Relaxed structures: Se

In pure Se, a fraction x of the Se atoms was replaced by S. Every composition used one cell of 12 atoms, and the atoms and the lattice relaxed.

Se2S (C2), relaxed in PBE+D3(BJ) (VASP):
{"group": "C2", "cell": {"a": 6.895, "b": 4.244, "c": 4.899, "beta": 91.26}, "sites": [["S", "2b", 0, 0.7823, 0.5], ["Se", "4c", 0.1237, 0.1088, 0.8265]]}

SeS11 (C2), relaxed in PBE+D3(BJ) (VASP) (doubtful):
{"group": "C2", "cell": {"a": 14.963, "b": 8.601, "c": 4.459, "beta": 90.28}, "sites": [["S", "2a", 0, 0.4, 0], ["S", "4c", 0.0493, 0.5459, 0.3347], ["S", "4c", 0.0496, 0.0543, 0.3431], ["S", "4c", 0.2005, 0.2968, 0.6774], ["S", "4c", 0.202, 0.8059, 0.6545], ["S", "4c", 0.2469, 0.6546, 0.9888], ["Se", "2a", 0, 0.8848, 0]]}
